Relaxed structures from a DFT study of InGaZnO4 (R3m) with Al on 11.1% of the In sites (1.4×10²¹ cm⁻³); crystal with Ga and Zn in separate layers, periodic array of neutral dopants, at the undoped r2SCAN lattice

They can include metastable forms, forms that only their symmetry keeps from distorting, and reference structures, such as a clean host or a free molecule. Many lattices were held, and may come from another functional.

A doped cell (1 Al, 9 Ga, 8 In, 36 O and 9 Zn atoms), relaxed in r2SCAN on the undoped crystal's lattice:
63
Lattice="-4.966 8.6013 0 9.932 0 0 4.966 -0.9557 -8.5883" pbc="T T T"
Zn 6.621 7.642 -8.577
O 4.924 6.69 -8.054
O 8.318 6.69 -8.053
O 4.965 0.93 -8.035
O 8.278 0.93 -8.036
O 11.587 0.981 -8.041
O 3.3 3.83 -8.038
O 6.622 3.825 -8.036
O 9.942 3.83 -8.038
O 1.655 6.702 -7.994
O 6.621 7.64 -6.227
Ga 4.962 0.945 -6.059
Ga 8.281 0.945 -6.058
Ga 11.587 0.932 -6.052
O 3.304 1.907 -6.053
O 6.621 1.909 -6.077
O 9.939 1.907 -6.053
Ga 3.306 3.826 -6.062
Ga 6.621 3.828 -6.057
Ga 9.937 3.826 -6.062
O 1.655 4.779 -6.059
O 4.965 4.793 -6.054
O 8.278 4.793 -6.053
Ga 1.655 6.691 -6.045
Ga 4.98 6.704 -6.05
Ga 8.263 6.704 -6.05
O -0.013 7.638 -6.01
O 3.323 7.638 -6.011
O 11.587 0.759 -4.094
O 4.965 0.959 -4.088
O 8.278 0.959 -4.088
O -0.006 3.819 -4.104
O 3.317 3.819 -4.104
O 6.622 3.825 -4.092
O 1.655 6.694 -4.09
O 5.144 6.785 -4.082
O 8.098 6.785 -4.082
In 3.285 1.872 -3.056
In 9.957 1.872 -3.056
In 4.989 4.82 -3.051
In 8.254 4.82 -3.051
In -0.047 7.645 -3.053
In 3.358 7.645 -3.052
Al 6.621 7.642 -3.053
In 6.621 1.91 -3.004
In 1.656 4.776 -3.046
O 3.131 -0.099 -2.053
O 10.111 -0.099 -2.053
O 6.621 -0.017 -1.974
O 1.655 2.848 -1.992
O 4.948 2.877 -1.985
O 8.294 2.877 -1.985
O -0.015 5.74 -1.999
O 3.326 5.739 -1.999
O 6.622 5.934 -2.036
Zn 6.621 5.771 -0.058
Zn -1.685 8.58 -0.082
Zn 4.996 8.58 -0.082
Zn 1.655 2.856 -0.008
Zn 4.964 2.869 -0.015
Zn 8.279 2.869 -0.015
Zn -0.008 5.742 -0.019
Zn 3.319 5.742 -0.019
